Relaxed structures: C2H9N4O4As

Hydrostatic pressure was applied to C2H9N4O4As. The atoms and the lattice relaxed at each pressure.

C2H9N4O4As (Cc), relaxed in r2SCAN+D3(BJ)-ATM:
{"group": "Cc", "cell": {"a": 6.645, "b": 6.745, "c": 16.4, "beta": 96.51}, "sites": [["As", "4a", 0.3874, 0.2622, 0.0254], ["C", "4a", 0.1438, 0.0184, 0.2968], ["C", "4a", 0.4063, 0.0628, 0.7103], ["H", "4a", 0.0842, 0.3393, 0.1287], ["H", "4a", 0.0904, 0.0964, 0.6819], ["H", "4a", 0.2044, 0.4614, 0.4739], ["H", "4a", 0.2199, 0.1443, 0.408], ["H", "4a", 0.2789, 0.0683, 0.0119], ["H", "4a", 0.3235, 0.2096, 0.6001], ["H", "4a", 0.3438, 0.4785, 0.2552], ["H", "4a", 0.3909, 0.4427, 0.8551], ["H", "4a", 0.422, 0.0834, 0.3495], ["N", "4a", 0.2053, 0.0488, 0.7256], ["N", "4a", 0.2741, 0.0767, 0.3592], ["N", "4a", 0.4362, 0.1486, 0.6393], ["N", "4a", 0.4472, 0.4788, 0.8019], ["O", "4a", 0.0465, 0.4997, 0.7592], ["O", "4a", 0.1256, 0.2561, 0.5015], ["O", "4a", 0.2547, 0.4113, 0.9502], ["O", "4a", 0.3677, 0.3553, 0.1176]]}

C2H9N4O4As (Cc), at 0.5 GPa, relaxed in r2SCAN+D3(BJ) (doubtful: two programs disagree under rVV10):
{"group": "Cc", "cell": {"a": 6.616, "b": 6.621, "c": 16.194, "beta": 96.97}, "sites": [["As", "4a", 0.3824, 0.2485, 0.0246], ["C", "4a", 0.1469, 0.0181, 0.2974], ["C", "4a", 0.4081, 0.0692, 0.7104], ["H", "4a", 0.0858, 0.3266, 0.1289], ["H", "4a", 0.0906, 0.1058, 0.6822], ["H", "4a", 0.1961, 0.4729, 0.4715], ["H", "4a", 0.2236, 0.1554, 0.408], ["H", "4a", 0.275, 0.05, 0.013], ["H", "4a", 0.3237, 0.2277, 0.601], ["H", "4a", 0.345, 0.4733, 0.256], ["H", "4a", 0.3934, 0.4376, 0.8559], ["H", "4a", 0.4268, 0.0918, 0.3498], ["N", "4a", 0.207, 0.0549, 0.726], ["N", "4a", 0.2786, 0.0834, 0.3597], ["N", "4a", 0.4372, 0.1612, 0.6395], ["N", "4a", 0.4498, 0.4809, 0.803], ["O", "4a", 0.0498, 0.499, 0.2591], ["O", "4a", 0.1214, 0.2681, 0.5004], ["O", "4a", 0.2459, 0.3964, 0.9476], ["O", "4a", 0.3657, 0.3477, 0.1174]]}

C2H9N4O4As (Cc), at 0.5 GPa, relaxed in rVV10 (doubtful: two programs disagree under rVV10):
{"group": "Cc", "cell": {"a": 6.628, "b": 6.629, "c": 16.528, "beta": 96.71}, "sites": [["As", "4a", 0.3852, 0.2503, 0.0243], ["C", "4a", 0.1454, 0.0176, 0.2977], ["C", "4a", 0.4066, 0.0672, 0.7099], ["H", "4a", 0.0857, 0.3299, 0.1287], ["H", "4a", 0.0873, 0.1022, 0.6829], ["H", "4a", 0.1994, 0.4686, 0.4702], ["H", "4a", 0.2258, 0.15, 0.408], ["H", "4a", 0.2829, 0.0458, 0.0118], ["H", "4a", 0.3221, 0.2242, 0.601], ["H", "4a", 0.3387, 0.4778, 0.2585], ["H", "4a", 0.3931, 0.4382, 0.8576], ["H", "4a", 0.4284, 0.0892, 0.3489], ["N", "4a", 0.2044, 0.0527, 0.7263], ["N", "4a", 0.2796, 0.0795, 0.3593], ["N", "4a", 0.436, 0.1591, 0.6397], ["N", "4a", 0.4476, 0.4803, 0.8045], ["O", "4a", 0.0498, 0.4984, 0.7579], ["O", "4a", 0.1302, 0.2571, 0.5007], ["O", "4a", 0.2416, 0.3967, 0.9466], ["O", "4a", 0.3627, 0.3504, 0.1167]]}

C2H9N4O4As (Cc), at 0.5 GPa, relaxed in r2SCAN+D3(BJ)-ATM:
{"group": "Cc", "cell": {"a": 6.621, "b": 6.654, "c": 16.214, "beta": 96.88}, "sites": [["As", "4a", 0.3834, 0.249, 0.0247], ["C", "4a", 0.1463, 0.0181, 0.2972], ["C", "4a", 0.4077, 0.0692, 0.7104], ["H", "4a", 0.0854, 0.3271, 0.129], ["H", "4a", 0.0906, 0.1057, 0.6824], ["H", "4a", 0.1979, 0.473, 0.472], ["H", "4a", 0.2229, 0.1551, 0.4077], ["H", "4a", 0.2756, 0.0517, 0.0126], ["H", "4a", 0.3236, 0.2258, 0.6009], ["H", "4a", 0.3446, 0.4737, 0.256], ["H", "4a", 0.393, 0.4377, 0.8558], ["H", "4a", 0.4259, 0.091, 0.3495], ["N", "4a", 0.2066, 0.0549, 0.726], ["N", "4a", 0.2777, 0.0834, 0.3594], ["N", "4a", 0.4369, 0.1605, 0.6395], ["N", "4a", 0.4493, 0.4806, 0.8028], ["O", "4a", 0.0491, 0.4983, 0.2591], ["O", "4a", 0.1223, 0.268, 0.5005], ["O", "4a", 0.2477, 0.3972, 0.9481], ["O", "4a", 0.3662, 0.3465, 0.1176]]}

C2H9N4O4As (Cc), at 1 GPa, relaxed in r2SCAN+D3(BJ) (doubtful: two programs disagree under rVV10):
{"group": "Cc", "cell": {"a": 6.601, "b": 6.556, "c": 16.033, "beta": 97.23}, "sites": [["As", "4a", 0.3792, 0.2391, 0.0241], ["C", "4a", 0.1487, 0.0173, 0.2978], ["C", "4a", 0.4094, 0.0742, 0.7105], ["H", "4a", 0.087, 0.3178, 0.129], ["H", "4a", 0.091, 0.1129, 0.6825], ["H", "4a", 0.191, 0.4814, 0.4699], ["H", "4a", 0.2256, 0.163, 0.4078], ["H", "4a", 0.2716, 0.0385, 0.0138], ["H", "4a", 0.3243, 0.2402, 0.6015], ["H", "4a", 0.346, 0.4694, 0.2565], ["H", "4a", 0.395, 0.4343, 0.8564], ["H", "4a", 0.4294, 0.097, 0.3498], ["N", "4a", 0.2082, 0.0599, 0.7263], ["N", "4a", 0.2812, 0.0873, 0.36], ["N", "4a", 0.4379, 0.1697, 0.6394], ["N", "4a", 0.4515, 0.4827, 0.8037], ["O", "4a", 0.0517, 0.4972, 0.2591], ["O", "4a", 0.1185, 0.2771, 0.4997], ["O", "4a", 0.241, 0.3862, 0.9459], ["O", "4a", 0.3645, 0.3421, 0.1175]]}

C2H9N4O4As (Cc), at 1 GPa, relaxed in rVV10 (doubtful: two programs disagree under rVV10):
{"group": "Cc", "cell": {"a": 6.613, "b": 6.568, "c": 16.357, "beta": 96.92}, "sites": [["As", "4a", 0.3829, 0.2379, 0.024], ["C", "4a", 0.1468, 0.0185, 0.298], ["C", "4a", 0.4074, 0.0722, 0.71], ["H", "4a", 0.0868, 0.319, 0.1291], ["H", "4a", 0.0875, 0.1102, 0.6834], ["H", "4a", 0.1956, 0.4802, 0.4689], ["H", "4a", 0.227, 0.1608, 0.4075], ["H", "4a", 0.2805, 0.0312, 0.0125], ["H", "4a", 0.3226, 0.2389, 0.602], ["H", "4a", 0.3394, 0.475, 0.2589], ["H", "4a", 0.394, 0.4324, 0.8579], ["H", "4a", 0.4303, 0.097, 0.3486], ["N", "4a", 0.2053, 0.0573, 0.7265], ["N", "4a", 0.2815, 0.0863, 0.3593], ["N", "4a", 0.4366, 0.1694, 0.6401], ["N", "4a", 0.4488, 0.4804, 0.805], ["O", "4a", 0.0512, 0.4991, 0.7576], ["O", "4a", 0.1283, 0.269, 0.5001], ["O", "4a", 0.2378, 0.3836, 0.945], ["O", "4a", 0.3621, 0.3419, 0.1169]]}

C2H9N4O4As (Cc), at 1 GPa, relaxed in r2SCAN+D3(BJ)-ATM:
{"group": "Cc", "cell": {"a": 6.605, "b": 6.585, "c": 16.052, "beta": 97.14}, "sites": [["As", "4a", 0.3803, 0.2392, 0.0243], ["C", "4a", 0.1481, 0.0174, 0.2977], ["C", "4a", 0.409, 0.0742, 0.7106], ["H", "4a", 0.0867, 0.3182, 0.1291], ["H", "4a", 0.091, 0.113, 0.6826], ["H", "4a", 0.1928, 0.4817, 0.4704], ["H", "4a", 0.2248, 0.1629, 0.4075], ["H", "4a", 0.2724, 0.0397, 0.0134], ["H", "4a", 0.3242, 0.2386, 0.6015], ["H", "4a", 0.3457, 0.4697, 0.2565], ["H", "4a", 0.3944, 0.4343, 0.8562], ["H", "4a", 0.4284, 0.0965, 0.3495], ["N", "4a", 0.2078, 0.0599, 0.7264], ["N", "4a", 0.2802, 0.0875, 0.3597], ["N", "4a", 0.4378, 0.1693, 0.6395], ["N", "4a", 0.451, 0.4825, 0.8036], ["O", "4a", 0.051, 0.4967, 0.2591], ["O", "4a", 0.1194, 0.2772, 0.4998], ["O", "4a", 0.2427, 0.3867, 0.9463], ["O", "4a", 0.365, 0.3408, 0.1177]]}

C2H9N4O4As (Cc), at 1.5 GPa, relaxed in r2SCAN+D3(BJ) (doubtful: two programs disagree under rVV10):
{"group": "Cc", "cell": {"a": 6.591, "b": 6.502, "c": 15.879, "beta": 97.44}, "sites": [["As", "4a", 0.3765, 0.2311, 0.0238], ["C", "4a", 0.1501, 0.0172, 0.2982], ["C", "4a", 0.4104, 0.0777, 0.7106], ["H", "4a", 0.0882, 0.311, 0.1291], ["H", "4a", 0.0916, 0.1187, 0.6827], ["H", "4a", 0.1872, 0.4884, 0.4687], ["H", "4a", 0.2267, 0.1704, 0.4077], ["H", "4a", 0.2683, 0.0291, 0.0144], ["H", "4a", 0.3252, 0.2507, 0.6021], ["H", "4a", 0.3471, 0.4666, 0.2567], ["H", "4a", 0.3959, 0.4311, 0.8567], ["H", "4a", 0.431, 0.1023, 0.3499], ["N", "4a", 0.2093, 0.0635, 0.7266], ["N", "4a", 0.2829, 0.0915, 0.3603], ["N", "4a", 0.4388, 0.1762, 0.6394], ["N", "4a", 0.4529, 0.4837, 0.8042], ["O", "4a", 0.0531, 0.4966, 0.2592], ["O", "4a", 0.1161, 0.285, 0.4992], ["O", "4a", 0.2377, 0.378, 0.9443], ["O", "4a", 0.3635, 0.3374, 0.1178]]}

C2H9N4O4As (Cc), at 1.5 GPa, relaxed in rVV10 (doubtful: two programs disagree under rVV10):
{"group": "Cc", "cell": {"a": 6.599, "b": 6.507, "c": 16.235, "beta": 97.06}, "sites": [["As", "4a", 0.3808, 0.2303, 0.0236], ["C", "4a", 0.148, 0.0181, 0.2982], ["C", "4a", 0.4083, 0.0758, 0.71], ["H", "4a", 0.0878, 0.1156, 0.6835], ["H", "4a", 0.0879, 0.3121, 0.1292], ["H", "4a", 0.1922, 0.4869, 0.4677], ["H", "4a", 0.2281, 0.1669, 0.4074], ["H", "4a", 0.2786, 0.0214, 0.0134], ["H", "4a", 0.3235, 0.2499, 0.6028], ["H", "4a", 0.34, 0.4724, 0.2592], ["H", "4a", 0.3947, 0.4293, 0.8582], ["H", "4a", 0.4319, 0.1014, 0.3485], ["N", "4a", 0.2061, 0.0609, 0.7267], ["N", "4a", 0.2831, 0.0894, 0.3595], ["N", "4a", 0.4374, 0.1762, 0.6401], ["N", "4a", 0.4498, 0.4814, 0.8055], ["O", "4a", 0.0524, 0.4997, 0.7574], ["O", "4a", 0.1265, 0.2758, 0.4996], ["O", "4a", 0.2343, 0.3753, 0.9437], ["O", "4a", 0.3613, 0.338, 0.1169]]}

C2H9N4O4As (Cc), at 1.5 GPa, relaxed in r2SCAN+D3(BJ)-ATM:
{"group": "Cc", "cell": {"a": 6.594, "b": 6.528, "c": 15.906, "beta": 97.35}, "sites": [["As", "4a", 0.3776, 0.2315, 0.0239], ["C", "4a", 0.1496, 0.017, 0.298], ["C", "4a", 0.4101, 0.078, 0.7107], ["H", "4a", 0.0879, 0.3112, 0.1292], ["H", "4a", 0.0914, 0.1187, 0.6828], ["H", "4a", 0.1887, 0.4885, 0.4691], ["H", "4a", 0.2261, 0.1696, 0.4074], ["H", "4a", 0.2694, 0.0303, 0.0142], ["H", "4a", 0.325, 0.2491, 0.602], ["H", "4a", 0.3467, 0.4666, 0.2568], ["H", "4a", 0.3955, 0.4315, 0.8566], ["H", "4a", 0.4303, 0.1013, 0.3496], ["N", "4a", 0.2089, 0.0637, 0.7266], ["N", "4a", 0.2821, 0.091, 0.36], ["N", "4a", 0.4386, 0.176, 0.6395], ["N", "4a", 0.4524, 0.4838, 0.8041], ["O", "4a", 0.0525, 0.4957, 0.2592], ["O", "4a", 0.117, 0.2847, 0.4993], ["O", "4a", 0.2389, 0.3785, 0.9448], ["O", "4a", 0.364, 0.3366, 0.1178]]}
